Hf2Zr4CS5 (P3m1)

This crystal was built from Hf2Zr4CN5 (P3m1; itself made from ZrN by substitution) by replacing N by S.

How was it computed?
We optimised the atoms and lattice with plane-wave PBEsol in VASP, keeping the symmetry. For comparison we relaxed it with the machine-learned potential SevenNet-0.

Computing times, on virtual CPUs of a shared server
Method | k-points | One run
PBEsol (VASP) | 11×11×2 | 5 min on 2 CPUs
SevenNet-0 | n/a | under 1 s on 1 CPU
One run is the wall time to compute the 12-atom cell from scratch, at fixed geometry with those k-points, plus any analysis of its bands, orbitals and charges, which differs between methods.

A machine-learned potential finds that this structure, once disturbed, distorts and gains at least 48 meV per atom. The formation energy's elemental references include diamond-cubic C and the S8 molecule. The density of states is a broadened average over interpolated bands, and can be 20% or more from the value at the Fermi level itself.

Where are the atoms?
The crystal is trigonal (P3m1). Its primitive cell in POSCAR format:
Hf2Zr4CS5
1.0
3.5064 0 0
-1.7532 3.0366 0
0 0 18.4683
C S Zr Hf
1 5 4 2
Direct
0.6667 0.3333 0.3318
0 0 0.0033
0.3333 0.6667 0.1779
0 0 0.4941
0.3333 0.6667 0.6607
0.6667 0.3333 0.8319
0.6667 0.3333 0.0847
0.3333 0.6667 0.3968
0 0 0.7437
0.3333 0.6667 0.9205
0 0 0.272
0.6667 0.3333 0.5826

What does the calculation predict?
Method | Formation energy (eV/atom) | Volume per atom (Å³) | Bulk modulus (GPa) | Density of states within 0.4 eV of E_F (states/eV per atom)
PBEsol | −1.414 | 16.39 | n/a | 0.52
SevenNet-0 | −1.381 | 16.95 | 135 | n/a

It has no band gap in PBEsol, and the states at the Fermi level are mainly Zr d and Hf d.

What is known of its stability?
At 0 K, SevenNet-0 finds it unstable, with imaginary vibration in a supercell of 48 atoms (down to 58i cm⁻¹).